Relaxed structures: SnGe3Si2N8

Shear strain was applied to SnGe3Si2N8 between [001] and [010]. The strain is the decrease of the right angle between them, in hundredths of a radian. Indices refer to the conventional cell of the ordered crystal (Pm). Only the atoms relaxed in the strained cells.

SnGe3Si2N8 (Pm), relaxed in PBEsol (VASP):
{"group": "Pm", "cell": {"a": 7.943, "b": 3.076, "c": 8.066, "beta": 119.28}, "sites": [["Ge", "1a", 0.8358, 0, 0.2526], ["Ge", "1b", 0.1584, 0.5, 0.766], ["Ge", "1b", 0.235, 0.5, 0.4042], ["N", "1a", 0.0094, 0, 0.6996], ["N", "1a", 0.2946, 0, 0.3144], ["N", "1a", 0.6525, 0, 0.3271], ["N", "1a", 0.7262, 0, 0.9984], ["N", "1b", 0.32, 0.5, 0.6617], ["N", "1b", 0.3368, 0.5, 0.0342], ["N", "1b", 0.6892, 0.5, 0.6313], ["N", "1b", 0.9774, 0.5, 0.3334], ["Si", "1a", 0.404, 0, 0.1702], ["Si", "1a", 0.7553, 0, 0.5741], ["Sn", "1b", 0.6054, 0.5, 0.8328]]}

SnGe3Si2N8 (Pm), +2.25% shear strain between [001] and [010], relaxed in PBEsol (VASP):
14
Lattice="-3.8849 -0.0437 -6.928 0.0346 3.0764 0 8.0663 0.0908 -0.0002" pbc="T T T"
N -1.093 1.498 -6.772
Ge -1.175 3.037 -5.791
Si 1.696 0.027 -5.233
N 5.267 3.117 -5.031
N 2.432 1.558 -4.774
N 0.103 0.013 -4.521
Sn 4.383 1.588 -4.194
Si -0.197 0.012 -2.8
N -1.015 1.555 -2.333
N 4.112 1.586 -2.217
N 1.392 0.017 -2.042
Ge 2.365 1.548 -1.629
Ge 5.582 1.617 -1.098
N 5.608 0.076 -0.065

SnGe3Si2N8 (Pm), +4.5% shear strain between [001] and [010], relaxed in PBEsol (VASP):
14
Lattice="-3.8849 -0.0874 -6.928 0.0692 3.0764 0 8.0663 0.1815 -0.0002" pbc="T T T"
N -1.081 1.457 -6.773
Ge -1.143 2.998 -5.791
Si 1.695 0.055 -5.232
N 5.302 3.158 -5.027
N 2.448 1.578 -4.772
N 0.101 0.025 -4.523
Sn 4.4 1.637 -4.193
Si -0.196 0.025 -2.801
N -0.996 1.571 -2.334
N 4.131 1.636 -2.215
N 1.393 0.034 -2.045
Ge 2.383 1.557 -1.63
Ge 5.602 1.697 -1.098
N 5.612 0.152 -0.064

SnGe3Si2N8 (Pm), +6.75% shear strain between [001] and [010], relaxed in PBEsol (VASP):
14
Lattice="-3.8849 -0.1311 -6.928 0.1038 3.0764 0 8.0663 0.2723 -0.0002" pbc="T T T"
N -1.074 1.415 -6.774
Ge -1.111 2.957 -5.792
Si 1.694 0.082 -5.231
N 5.336 3.197 -5.024
N 2.464 1.598 -4.769
N 0.097 0.038 -4.526
Sn 4.416 1.685 -4.191
Si -0.195 0.037 -2.802
N -0.977 1.588 -2.334
N 4.151 1.687 -2.212
N 1.395 0.051 -2.05
Ge 2.402 1.567 -1.633
Ge 5.624 1.777 -1.097
N 5.619 0.229 -0.062
